Relaxed structures from a DFT study of Re on Hf's site in HfO2 (Pca21)

They can include metastable forms and reference structures, such as a clean host or a free molecule. Learned potentials proposed many of the starting structures, and made any amorphous part.

A periodic cell (Hf31O64Re, charge -3), relaxed in r2SCAN:
96
Lattice="10.4923 0 0 5.2462 -10.0601 0 5.2462 0 -10.1175" pbc="T T T"
Hf 15.891 -3.876 -10.115
Hf 10.652 -3.821 -10.116
Hf 13.117 -6.341 -9.976
Re 10.98 -8.325 -9.627
O 14.506 -9.854 -8.9
O 19.728 -9.751 -8.88
O 17.145 -5.205 -8.856
O 9.273 -4.809 -8.886
O 11.874 -0.176 -8.897
O 6.626 -0.149 -8.858
O 11.908 -5.112 -8.805
O 14.527 -4.82 -8.828
O 16.4 -7.89 -8.297
O 5.952 -2.828 -8.301
O 11.214 -2.816 -8.314
O 8.563 -2.147 -8.308
O 13.835 -2.115 -8.301
O 8.485 -7.11 -8.214
O 13.778 -7.118 -8.13
Hf 5.086 -1.075 -7.655
Hf 12.947 -8.889 -7.558
Hf 18.197 -8.886 -7.636
O 11.034 -8.18 -7.585
Hf 10.342 -6.262 -7.615
Hf 15.582 -6.17 -7.576
Hf 7.706 -3.843 -7.601
Hf 12.979 -3.821 -7.577
Hf 10.312 -1.155 -7.629
O 14.38 -9.887 -6.361
O 11.741 -0.202 -6.395
O 9.104 -9.86 -6.349
O 11.741 -5.25 -6.313
O 6.467 -5.211 -6.319
O 9.103 -4.838 -6.349
O 14.352 -4.808 -6.307
O 6.527 -0.284 -6.303
O 7.194 -7.901 -5.795
O 15.073 -7.169 -5.758
O 7.2 -2.894 -5.759
O 12.421 -2.867 -5.769
O 4.56 -2.165 -5.796
O 9.814 -2.184 -5.806
O 9.811 -7.136 -5.651
O 12.531 -7.967 -5.573
Hf 10.704 -8.868 -5.111
Hf 15.928 -8.899 -5.117
Hf 8.057 -6.208 -5.057
Hf 10.674 -3.879 -5.055
Hf 8.071 -1.188 -5.062
Hf 13.319 -1.173 -5.093
Hf 13.318 -6.19 -5.031
Hf 5.431 -3.834 -5.048
O 14.542 -9.868 -3.854
O 11.893 -0.191 -3.903
O 9.299 -9.883 -3.846
O 6.69 -5.206 -3.775
O 11.92 -5.214 -3.785
O 9.298 -4.856 -3.797
O 14.558 -4.847 -3.791
O 6.668 -0.2 -3.798
O 5.937 -7.891 -3.356
O 3.325 -2.176 -3.273
O 8.585 -2.212 -3.288
O 11.155 -7.907 -3.197
O 8.554 -7.207 -3.243
O 13.822 -7.173 -3.197
O 11.187 -2.865 -3.24
O 5.945 -2.846 -3.245
Hf 7.646 -8.935 -2.585
Hf 12.946 -8.886 -2.55
Hf 5.113 -6.238 -2.515
Hf 10.261 -6.223 -2.487
Hf 7.715 -3.858 -2.491
Hf 12.931 -3.849 -2.515
Hf 5.076 -1.151 -2.548
Hf 10.323 -1.137 -2.497
O 14.196 -10.015 -1.413
O 1.365 -0.359 -1.413
O 9.093 -9.827 -1.3
O 11.688 -5.246 -1.26
O 3.819 -4.836 -1.28
O 9.065 -4.833 -1.259
O 6.407 -0.163 -1.284
O 6.417 -5.17 -1.237
O 7.094 -7.826 -0.972
O 4.56 -7.183 -0.756
O 12.413 -7.887 -0.696
O 1.932 -2.909 -0.683
O 7.154 -2.802 -0.73
O 9.8 -2.18 -0.704
O 4.511 -2.148 -0.739
O 9.721 -7.195 -0.645
Hf 2.736 -1.116 -0.053
Hf 10.647 -8.88 -0.027
Hf 13.322 -6.202 -0.002
Hf 8.064 -1.111 -0.019

A periodic cell (Hf31O64Re, charge -3), relaxed in r2SCAN:
96
Lattice="10.4923 0 0 5.2462 -10.0601 0 5.2462 0 -10.1175" pbc="T T T"
Hf 15.893 -3.892 -10.107
Hf 10.643 -3.832 -10.109
Hf 13.131 -6.349 -9.98
Re 11.012 -8.402 -9.634
O 14.51 -9.877 -8.893
O 19.761 -9.772 -8.879
O 17.145 -5.224 -8.851
O 9.273 -4.833 -8.879
O 11.887 -0.188 -8.886
O 11.9 -5.146 -8.801
O 14.52 -4.837 -8.826
O 6.627 -0.205 -8.828
O 16.405 -7.909 -8.288
O 5.942 -2.861 -8.285
O 11.213 -2.837 -8.305
O 8.563 -2.172 -8.307
O 13.833 -2.135 -8.29
O 8.495 -7.133 -8.214
O 13.777 -7.136 -8.136
Hf 12.934 -8.898 -7.558
Hf 18.207 -8.902 -7.625
O 11.02 -8.188 -7.584
Hf 10.338 -6.281 -7.605
Hf 15.579 -6.19 -7.574
Hf 7.702 -3.86 -7.596
Hf 12.971 -3.843 -7.571
Hf 10.308 -1.174 -7.62
Hf 5.086 -1.105 -7.637
O 14.37 -9.904 -6.357
O 11.734 -0.219 -6.385
O 9.098 -9.883 -6.34
O 11.736 -5.265 -6.307
O 6.465 -5.234 -6.311
O 9.099 -4.855 -6.343
O 14.35 -4.826 -6.303
O 6.517 -0.293 -6.284
O 7.193 -7.919 -5.786
O 15.068 -7.189 -5.757
O 7.194 -2.907 -5.754
O 12.418 -2.886 -5.762
O 4.556 -2.182 -5.779
O 9.807 -2.2 -5.801
O 12.522 -7.976 -5.574
O 9.804 -7.151 -5.649
Hf 10.701 -8.88 -5.1
Hf 15.921 -8.915 -5.111
Hf 10.666 -3.893 -5.051
Hf 8.066 -1.204 -5.052
Hf 13.308 -1.191 -5.086
Hf 8.051 -6.219 -5.048
Hf 13.318 -6.207 -5.022
Hf 5.432 -3.858 -5.038
O 11.89 -0.209 -3.887
O 9.294 -9.895 -3.84
O 14.537 -9.881 -3.845
O 6.687 -5.218 -3.766
O 11.916 -5.227 -3.781
O 9.295 -4.869 -3.79
O 14.554 -4.863 -3.783
O 6.663 -0.214 -3.786
O 5.933 -7.905 -3.351
O 3.318 -2.183 -3.259
O 8.58 -2.223 -3.278
O 11.15 -7.918 -3.197
O 8.554 -7.22 -3.239
O 13.815 -7.189 -3.192
O 5.938 -2.859 -3.238
O 11.184 -2.876 -3.237
Hf 7.647 -8.942 -2.584
Hf 12.938 -8.901 -2.541
Hf 5.105 -6.263 -2.489
Hf 10.264 -6.233 -2.483
Hf 7.71 -3.871 -2.485
Hf 12.926 -3.861 -2.507
Hf 5.072 -1.164 -2.537
Hf 10.321 -1.151 -2.493
O 14.191 -10.028 -1.405
O 1.33 -0.33 -1.384
O 9.081 -9.84 -1.296
O 11.687 -5.254 -1.257
O 3.813 -4.837 -1.273
O 9.061 -4.849 -1.252
O 6.399 -0.175 -1.272
O 6.415 -5.176 -1.23
O 7.104 -7.824 -0.971
O 12.409 -7.904 -0.695
O 4.559 -7.181 -0.729
O 1.922 -2.905 -0.684
O 7.151 -2.816 -0.72
O 4.51 -2.158 -0.728
O 9.796 -2.197 -0.698
O 9.729 -7.206 -0.64
Hf 10.644 -8.891 -0.015
Hf 13.328 -6.222 -0.001
Hf 2.733 -1.123 -0.042
Hf 8.065 -1.131 -0.01

A periodic cell (Hf63O128Re, charge +3), relaxed in r2SCAN:
192
Lattice="0 10.0601 10.1175 0 10.0601 -10.1175 -10.4923 10.0601 0" pbc="T T T"
O -1.005 10.271 -8.946
O -3.841 14.904 -8.828
O -6.456 15.271 -8.836
O -1.919 12.911 -8.294
O -7.148 17.937 -8.289
Hf -5.436 13.916 -7.553
Hf -8.035 16.235 -7.575
Hf -0.136 8.836 -7.539
Hf -2.837 11.29 -7.506
O -1.419 10.228 -6.379
O -4.038 14.9 -6.305
O -6.662 15.272 -6.306
O -9.264 19.932 -6.348
O -8.607 22.315 -5.857
O -0.7 7.884 -5.781
O -3.358 12.239 -5.75
O -5.967 12.907 -5.76
O -0.726 12.882 -5.808
O -8.58 17.267 -5.786
O -3.325 17.26 -5.763
O -5.941 17.939 -5.761
Hf -2.462 8.888 -5.051
Hf -7.696 13.906 -5.053
Hf -10.309 16.267 -5.06
Hf -10.313 21.283 -5.054
Hf -5.097 11.223 -5.025
Hf -2.449 13.918 -5.034
Hf -5.073 16.256 -5.03
Hf -7.68 18.929 -5.037
O -1.198 5.232 -3.797
O -3.84 9.858 -3.781
O -6.469 10.249 -3.767
O -1.209 10.234 -3.815
O -9.088 14.891 -3.79
O -3.833 14.884 -3.776
O -6.458 15.257 -3.779
O -1.21 15.264 -3.791
O -9.072 19.922 -3.802
O -3.826 19.929 -3.781
O -6.442 20.29 -3.782
O -9.071 24.95 -3.792
O -1.914 7.869 -3.257
O -9.771 22.286 -3.272
O -7.148 22.95 -3.255
O -4.551 12.219 -3.226
O -7.177 12.906 -3.229
O -1.913 12.899 -3.248
O -9.772 17.245 -3.239
O -4.53 17.249 -3.23
O -7.15 17.928 -3.239
O -1.921 17.942 -3.224
Hf -0.132 3.902 -2.61
Hf -2.784 6.193 -2.498
Hf -5.415 8.867 -2.518
Hf -0.173 8.872 -2.526
Hf -8.008 11.231 -2.538
Hf -2.798 11.223 -2.511
Hf -5.415 13.907 -2.507
Hf -0.167 13.893 -2.516
Hf -2.798 16.236 -2.514
Hf -8.025 16.263 -2.511
Hf -5.403 18.938 -2.511
Hf -8.032 21.273 -2.514
O -1.399 5.048 -1.255
O -1.415 10.217 -1.264
O -1.412 15.264 -1.256
O -9.277 19.904 -1.254
O -3.99 19.923 -1.253
O -6.64 20.295 -1.25
O -9.282 24.964 -1.261
O -4.055 9.86 -1.247
O -6.724 10.195 -1.248
O -9.28 14.806 -1.239
O -4.041 14.892 -1.249
O -6.655 15.263 -1.248
O -8.598 27.368 -0.757
O -3.306 7.166 -0.694
O -0.715 7.823 -0.74
O -5.93 7.864 -0.705
O -3.34 12.23 -0.71
O -6.017 12.862 -0.729
O -0.704 12.896 -0.714
O -8.562 17.216 -0.698
O -3.321 17.252 -0.707
O -5.942 17.935 -0.713
O -0.716 17.945 -0.732
O -8.571 22.282 -0.722
O -3.274 22.304 -0.715
O -5.932 22.959 -0.703
O -0.607 2.607 -0.582
O -8.626 12.111 -0.589
Hf -5.074 6.187 0.018
Hf -2.441 8.869 0.02
Re -10.285 11.187 0.003
Hf -5.061 11.223 0.027
Hf -7.672 13.932 0.04
Hf -2.444 13.904 0.021
Hf -10.306 16.242 0.021
Hf -5.072 16.256 0.019
Hf -7.681 18.928 0.019
Hf -2.454 18.906 0.008
Hf -10.308 21.278 0.018
Hf -5.052 21.28 0.023
Hf -7.694 23.952 0.016
Hf -10.32 26.304 -0.003
Hf -2.534 3.881 0.071
Hf -7.628 8.813 0.055
O -9.042 9.92 1.21
O -1.214 5.2 1.269
O -3.806 9.867 1.28
O -6.415 10.223 1.292
O -1.187 10.228 1.274
O -9.09 14.86 1.29
O -3.825 14.904 1.281
O -6.46 15.246 1.266
O -1.2 15.288 1.273
O -9.051 19.921 1.291
O -3.734 19.978 1.284
O -6.41 20.284 1.278
O -9.078 24.96 1.262
O -9.842 12.16 1.649
O -4.532 7.196 1.822
O -1.903 7.88 1.829
O -4.535 12.23 1.816
O -7.179 12.898 1.818
O -1.908 12.915 1.825
O -9.785 17.245 1.811
O -4.518 17.276 1.802
O -7.15 17.925 1.824
O -1.896 17.99 1.811
O -9.78 22.283 1.825
O -4.541 22.316 1.813
O -7.166 22.969 1.83
O -9.756 27.333 1.789
Hf -2.778 11.23 2.545
Hf -0.168 13.905 2.541
Hf -2.788 16.269 2.54
Hf -0.193 3.872 2.554
Hf -2.796 6.223 2.563
Hf -5.379 8.874 2.563
Hf -0.158 8.878 2.557
Hf -7.977 11.205 2.551
Hf -5.404 13.906 2.558
Hf -8.044 16.256 2.552
Hf -5.411 18.93 2.564
Hf -8.038 21.286 2.56
O -1.403 5.195 3.788
O -4.024 9.872 3.812
O -6.649 10.239 3.809
O -1.406 10.249 3.814
O -9.295 14.895 3.802
O -4.03 14.905 3.805
O -6.661 15.262 3.801
O -1.412 15.274 3.799
O -9.288 19.924 3.842
O -4.057 19.945 3.816
O -6.67 20.29 3.816
O -9.275 24.959 3.796
O -5.955 12.897 4.341
O -8.578 17.254 4.341
O -3.331 17.269 4.335
O -0.711 7.877 4.36
O -3.322 12.234 4.354
O -0.692 12.919 4.373
O -5.954 17.937 4.358
O -8.579 22.277 4.373
Hf -2.451 8.89 5.069
Hf -5.064 11.229 5.083
Hf -7.695 13.903 5.066
Hf -2.449 13.915 5.069
Hf -10.318 16.251 5.067
Hf -5.068 16.257 5.084
Hf -7.701 18.925 5.082
Hf -10.322 21.293 5.096
O -3.813 14.893 6.345
O -6.448 15.259 6.332
O -1.212 10.233 6.359
O -9.07 19.903 6.407
O -4.511 12.231 6.884
O -1.868 12.912 6.904
O -9.783 17.246 6.861
O -4.523 17.245 6.893
O -7.147 17.922 6.872
O -9.766 22.287 6.917
Hf -0.205 8.82 7.574
Hf -2.797 11.249 7.59
Hf -5.421 13.906 7.605
Hf -8.032 16.241 7.588
O -1.343 10.317 8.923
O -4.048 14.89 8.88
O -6.667 15.264 8.866
O -9.426 20.019 8.94

A periodic cell (Hf63O128Re, charge +1, atomic moments summing to 1.9 μB), relaxed in r2SCAN:
192
Lattice="0 10.0601 10.1175 0 10.0601 -10.1175 -10.4923 10.0601 0" pbc="T T T"
O -1.167 10.293 -8.883
O -9.105 19.953 -8.884
O -3.826 14.902 -8.849
O -6.453 15.28 -8.845
O -1.925 12.934 -8.271
O -7.172 17.959 -8.299
Hf -0.174 8.877 -7.575
Hf -2.806 11.252 -7.564
Hf -5.423 13.919 -7.573
Hf -8.043 16.259 -7.576
O -1.421 10.238 -6.339
O -4.039 14.905 -6.317
O -6.666 15.276 -6.317
O -9.281 19.937 -6.341
O -0.704 7.886 -5.779
O -3.336 12.235 -5.767
O -5.957 12.916 -5.771
O -0.709 12.903 -5.793
O -8.577 17.265 -5.774
O -3.325 17.265 -5.77
O -5.948 17.945 -5.774
O -8.599 22.314 -5.837
Hf -10.321 21.29 -5.054
Hf -2.454 8.885 -5.048
Hf -5.08 11.235 -5.043
Hf -7.698 13.915 -5.048
Hf -2.45 13.916 -5.048
Hf -10.32 16.266 -5.046
Hf -5.071 16.261 -5.046
Hf -7.689 18.939 -5.047
O -1.192 5.21 -3.779
O -3.831 9.87 -3.788
O -6.455 10.249 -3.786
O -1.205 10.242 -3.799
O -9.079 14.899 -3.782
O -3.827 14.901 -3.787
O -6.451 15.274 -3.788
O -1.206 15.276 -3.791
O -9.071 19.936 -3.802
O -3.823 19.94 -3.788
O -6.445 20.302 -3.791
O -9.073 24.961 -3.794
O -9.776 22.297 -3.264
O -7.156 22.965 -3.259
O -1.913 7.875 -3.249
O -4.543 12.233 -3.238
O -7.169 12.916 -3.238
O -1.913 12.91 -3.25
O -9.778 17.264 -3.242
O -4.532 17.264 -3.244
O -7.155 17.943 -3.244
O -1.915 17.956 -3.227
Hf -0.151 3.849 -2.523
Hf -2.786 6.193 -2.509
Hf -5.417 8.881 -2.522
Hf -0.175 8.882 -2.523
Hf -8.04 11.242 -2.526
Hf -2.799 11.234 -2.52
Hf -5.419 13.916 -2.519
Hf -0.17 13.912 -2.523
Hf -8.036 16.266 -2.517
Hf -2.796 16.26 -2.514
Hf -5.409 18.946 -2.52
Hf -8.037 21.291 -2.521
O -4.047 9.871 -1.257
O -6.686 10.228 -1.261
O -1.419 10.239 -1.263
O -9.283 14.889 -1.251
O -4.045 14.903 -1.257
O -6.663 15.272 -1.256
O -1.415 15.275 -1.259
O -9.283 19.928 -1.264
O -4.006 19.927 -1.261
O -6.65 20.306 -1.261
O -9.287 24.968 -1.262
O -1.409 5.144 -1.247
O -0.679 2.763 -0.653
O -3.32 7.191 -0.708
O -5.946 7.879 -0.707
O -0.712 7.866 -0.726
O -8.622 12.212 -0.7
O -3.34 12.238 -0.716
O -5.99 12.895 -0.724
O -0.71 12.911 -0.719
O -8.571 17.257 -0.709
O -3.324 17.266 -0.707
O -5.947 17.947 -0.716
O -0.71 17.952 -0.717
O -8.577 22.295 -0.723
O -3.323 22.292 -0.711
O -5.951 22.971 -0.714
O -8.587 27.348 -0.738
Hf -2.46 3.837 0.037
Hf -5.069 6.192 0.01
Hf -7.671 8.861 0.017
Hf -2.45 8.882 0.011
Re -10.28 11.21 0.033
Hf -5.072 11.234 0.01
Hf -7.7 13.924 0.018
Hf -2.451 13.917 0.011
Hf -10.315 16.264 0.016
Hf -5.072 16.267 0.012
Hf -7.69 18.945 0.013
Hf -2.442 18.949 0.007
Hf -10.318 21.292 0.01
Hf -5.067 21.29 0.011
Hf -7.696 23.972 0.01
Hf -10.32 26.322 0.004
O -1.201 5.218 1.276
O -3.828 9.873 1.271
O -6.455 10.245 1.273
O -1.204 10.243 1.269
O -9.079 14.899 1.277
O -3.829 14.906 1.272
O -6.456 15.266 1.265
O -1.206 15.287 1.271
O -9.071 19.934 1.273
O -3.808 19.944 1.273
O -6.442 20.304 1.27
O -9.077 24.969 1.266
O -9.805 12.219 1.687
O -4.542 7.202 1.818
O -1.915 7.886 1.818
O -4.544 12.235 1.811
O -7.177 12.911 1.815
O -1.916 12.918 1.814
O -9.785 17.265 1.816
O -4.537 17.265 1.816
O -7.158 17.942 1.816
O -1.919 17.976 1.815
O -9.785 22.296 1.814
O -4.54 22.302 1.812
O -7.164 22.977 1.817
O -9.781 27.334 1.806
Hf -0.181 3.87 2.539
Hf -2.797 6.209 2.544
Hf -5.406 8.884 2.546
Hf -0.171 8.886 2.545
Hf -8.017 11.223 2.538
Hf -2.794 11.237 2.54
Hf -5.416 13.917 2.543
Hf -0.173 13.916 2.539
Hf -8.042 16.268 2.545
Hf -2.796 16.269 2.54
Hf -5.415 18.946 2.544
Hf -8.04 21.294 2.543
O -1.41 5.21 3.793
O -4.039 9.877 3.802
O -6.665 10.248 3.795
O -1.418 10.249 3.802
O -9.293 14.907 3.797
O -4.04 14.907 3.798
O -6.664 15.273 3.798
O -1.418 15.277 3.803
O -9.287 19.932 3.814
O -4.045 19.939 3.803
O -6.664 20.303 3.801
O -9.286 24.966 3.8
O -3.328 12.24 4.346
O -5.957 12.91 4.34
O -0.705 12.914 4.346
O -8.574 17.264 4.346
O -3.33 17.268 4.34
O -5.952 17.945 4.349
O -8.576 22.292 4.347
O -0.708 7.885 4.351
Hf -2.45 8.889 5.07
Hf -5.068 11.238 5.074
Hf -7.699 13.915 5.061
Hf -2.446 13.919 5.072
Hf -10.318 16.264 5.069
Hf -5.069 16.265 5.075
Hf -7.694 18.943 5.074
Hf -10.321 21.298 5.072
O -1.205 10.244 6.338
O -3.82 14.903 6.331
O -6.449 15.27 6.326
O -9.072 19.919 6.363
O -4.524 12.236 6.878
O -1.899 12.914 6.887
O -9.786 17.263 6.872
O -4.531 17.257 6.883
O -7.155 17.938 6.873
O -9.776 22.296 6.863
Hf -0.179 8.874 7.595
Hf -2.786 11.245 7.602
Hf -5.418 13.914 7.6
Hf -8.04 16.257 7.59
O -1.35 10.3 8.889
O -4.041 14.897 8.861
O -6.665 15.275 8.857
O -9.331 19.989 8.902

A periodic cell (Hf63O128Re, charge -1, atomic moments summing to 2 μB), relaxed in r2SCAN:
192
Lattice="0 10.0601 10.1175 0 10.0601 -10.1175 -10.4923 10.0601 0" pbc="T T T"
O -1.144 10.261 -8.902
O -3.829 14.899 -8.862
O -6.448 15.271 -8.854
O -9.092 19.803 -8.78
O -1.938 12.957 -8.255
O -7.16 17.934 -8.311
Hf -0.185 8.877 -7.586
Hf -2.768 11.235 -7.6
Hf -5.412 13.914 -7.586
Hf -8.048 16.263 -7.574
O -1.413 10.245 -6.335
O -4.047 14.907 -6.323
O -6.666 15.272 -6.323
O -9.289 19.925 -6.301
O -3.318 12.227 -5.772
O -5.945 12.915 -5.781
O -8.576 17.258 -5.767
O -3.342 17.273 -5.789
O -5.962 17.949 -5.782
O -0.711 7.877 -5.75
O -0.709 12.953 -5.707
O -8.554 22.287 -5.724
Hf -2.445 8.884 -5.053
Hf -5.066 11.235 -5.063
Hf -7.696 13.915 -5.05
Hf -5.078 16.274 -5.054
Hf -7.711 18.958 -5.065
Hf -10.311 21.306 -5.062
Hf -2.459 13.911 -5.036
Hf -10.322 16.251 -5.032
O -1.19 5.196 -3.765
O -3.829 9.871 -3.794
O -6.445 10.244 -3.803
O -1.209 10.252 -3.802
O -9.056 14.905 -3.784
O -3.832 14.913 -3.79
O -6.446 15.28 -3.795
O -1.204 15.268 -3.78
O -9.085 19.934 -3.786
O -3.838 19.921 -3.8
O -6.464 20.316 -3.802
O -9.075 24.97 -3.777
O -4.536 12.238 -3.252
O -7.145 12.912 -3.26
O -1.9 17.913 -3.3
O -7.174 17.955 -3.253
O -1.922 7.883 -3.24
O -1.933 12.924 -3.217
O -9.79 17.268 -3.24
O -4.546 17.269 -3.247
O -9.801 22.29 -3.23
O -7.176 22.987 -3.229
Hf -0.147 3.792 -2.458
Hf -2.782 6.184 -2.511
Hf -5.415 8.882 -2.528
Hf -0.178 8.89 -2.528
Hf -8.051 11.237 -2.541
Hf -2.798 11.232 -2.524
Hf -5.414 13.92 -2.527
Hf -0.177 13.916 -2.516
Hf -8.046 16.274 -2.528
Hf -2.79 16.273 -2.527
Hf -5.434 18.952 -2.527
Hf -8.055 21.296 -2.523
O -1.598 20.12 -1.401
O -4.049 9.877 -1.265
O -1.426 10.242 -1.27
O -6.663 10.254 -1.276
O -9.275 14.944 -1.26
O -4.035 14.904 -1.262
O -6.652 15.294 -1.27
O -1.422 15.273 -1.257
O -9.309 19.937 -1.26
O -4.129 19.955 -1.258
O -6.705 20.304 -1.264
O -9.288 24.965 -1.254
O -1.413 5.183 -1.242
O -8.538 12.331 -0.818
O -3.328 7.202 -0.719
O -5.952 7.887 -0.72
O -0.716 7.879 -0.722
O -3.328 12.229 -0.712
O -5.933 12.937 -0.712
O -0.708 12.918 -0.708
O -8.582 17.275 -0.713
O -3.334 17.274 -0.736
O -5.965 17.943 -0.716
O -0.701 17.916 -0.707
O -8.58 22.298 -0.711
O -3.319 22.282 -0.712
O -5.952 22.978 -0.723
O -8.574 27.332 -0.709
O -0.616 2.832 -0.635
Hf -2.405 3.805 0.026
Hf -5.068 6.193 0
Hf -7.685 8.892 0.001
Hf -2.458 8.886 0.005
Hf -5.081 11.244 0.004
Hf -2.455 13.915 0.006
Hf -7.68 13.959 0.004
Hf -10.326 16.266 0.008
Hf -5.065 16.274 -0.002
Hf -7.705 18.945 0.007
Hf -2.446 18.957 0.006
Hf -10.324 21.297 0.006
Hf -5.085 21.301 0.012
Hf -7.696 23.98 0.006
Hf -10.321 26.322 0.02
Re -9.979 11.304 0.259
O -6.458 10.243 1.249
O -1.216 5.248 1.284
O -3.835 9.879 1.261
O -1.209 10.247 1.252
O -9.089 14.889 1.281
O -3.832 14.907 1.265
O -6.453 15.297 1.267
O -1.212 15.271 1.273
O -9.076 19.937 1.265
O -3.812 19.94 1.266
O -6.445 20.299 1.265
O -9.07 24.945 1.275
O -4.541 7.205 1.804
O -1.922 7.893 1.807
O -4.551 12.237 1.817
O -7.177 12.933 1.803
O -1.921 12.914 1.812
O -9.783 17.267 1.81
O -4.532 17.271 1.804
O -1.914 17.945 1.83
O -7.165 17.95 1.825
O -9.789 22.288 1.819
O -4.533 22.292 1.818
O -7.153 22.964 1.799
O -9.803 27.281 1.842
O -9.879 12.217 2.07
Hf -2.807 6.207 2.526
Hf -5.427 8.888 2.531
Hf -0.177 8.888 2.526
Hf -8.068 11.242 2.514
Hf -2.801 11.234 2.533
Hf -5.427 13.921 2.539
Hf -0.173 13.911 2.541
Hf -8.05 16.272 2.548
Hf -2.795 16.26 2.545
Hf -5.41 18.948 2.538
Hf -8.037 21.295 2.533
Hf -0.205 3.917 2.589
O -1.436 5.231 3.815
O -4.045 9.878 3.787
O -6.664 10.247 3.776
O -1.418 10.242 3.771
O -9.296 14.928 3.823
O -4.045 14.905 3.795
O -6.67 15.278 3.796
O -1.421 15.269 3.81
O -9.281 19.928 3.791
O -4.031 19.931 3.791
O -6.656 20.307 3.789
O -9.292 24.954 3.806
O -0.704 7.887 4.318
O -3.326 12.231 4.346
O -5.952 12.922 4.34
O -0.709 12.903 4.332
O -3.332 17.265 4.341
O -5.948 17.945 4.343
O -8.564 22.292 4.327
O -8.574 17.271 4.355
Hf -2.445 8.884 5.059
Hf -5.082 11.235 5.057
Hf -7.7 13.917 5.081
Hf -2.435 13.903 5.089
Hf -10.329 16.294 5.103
Hf -5.069 16.264 5.069
Hf -7.692 18.952 5.066
Hf -10.318 21.286 5.051
O -1.2 10.248 6.285
O -3.82 14.906 6.321
O -6.447 15.279 6.326
O -9.074 19.924 6.33
O -9.772 22.297 6.82
O -4.561 12.242 6.853
O -1.909 12.904 6.897
O -9.788 17.27 6.892
O -4.534 17.259 6.874
O -7.158 17.946 6.871
Hf -0.198 8.923 7.633
Hf -2.812 11.216 7.593
Hf -5.415 13.919 7.593
Hf -8.048 16.274 7.605
O -4.041 14.902 8.846
O -6.664 15.281 8.856
O -9.306 19.993 8.883
